Computed properties of KRbSe (F-43m)

This crystal was modelled from CsRbSe (F-43m) by replacing Cs by K.

Method
We optimised the atoms and lattice with plane-wave HSE06 in VASP, keeping the symmetry. We then ran RPA@r2SCAN (VASP) on the result. For comparison we relaxed it with r2SCAN (VASP) and the machine-learned potential SevenNet-0.

Computing times, on virtual CPUs of a shared Intel Xeon server
Method | k-points | One run
HSE06 (VASP) | 6×6×6 | not given
r2SCAN (VASP) | 6×6×6 | not given
rSCAN (GPAW) | 6×6×6 | 78 s on 2 CPUs
DD-RSH-CAM (VASP) | 3×3×3 | not given
RPA@r2SCAN (VASP) | n/a | not given
SevenNet-0 | n/a | under 1 s on 1 CPU
One run is the wall time to compute the 3-atom cell from scratch, at fixed geometry with those k-points, plus any analysis of its bands, orbitals and charges, which differs between methods. One run of DD-RSH-CAM (VASP) leaves out the run for its permittivity. The RPA's time for a cell covers about twenty starts of its program, on the primitive cell and several k-meshes, which count as one run.

The RPA's numerical error is about 5 meV per atom in a crystal with a clear gap and 15 in one without, or at times three times that, so it doesn't resolve smaller differences.

Structure
data_KRbSe
_symmetry_space_group_name_H-M 'F-43m'
_symmetry_Int_Tables_number 216
_cell_length_a 7.897
_cell_length_b 7.897
_cell_length_c 7.897
_cell_angle_alpha 90
_cell_angle_beta 90
_cell_angle_gamma 90
loop_
_atom_site_label
_atom_site_fract_x
_atom_site_fract_y
_atom_site_fract_z
Se1 0.25 0.25 0.25
Rb1 0 0 0.5
K1 0 0 0

Properties
Property | Method and value
Band gap (eV) | HSE06 gives 2.81, r2SCAN gives 2.34
Formation energy (eV/atom) | HSE06 gives −1.172, r2SCAN gives −1.271, RPA@r2SCAN gives −1.280, SevenNet-0 gives −1.084
Volume per atom (Å³) | HSE06 gives 41.04, r2SCAN gives 40.82, SevenNet-0 gives 41.83
Bulk modulus (GPa) | SevenNet-0 gives 15
Harmonic-mean electron mass (m_e) | r2SCAN gives 0.336
Shear modulus (GPa) | SevenNet-0 gives 6
Debye temperature from elasticity (K) | SevenNet-0 gives 140

In HSE06 the gap is indirect; the valence edge is mainly Se p; the conduction edge is mainly Se s, Rb s and K s. The hybrid DD-RSH-CAM in the program VASP disagrees on the band gap, giving 3.93 eV.

Stability
At 0 K, PBEsol in the program Quantum ESPRESSO finds no imaginary vibration at the zone centre.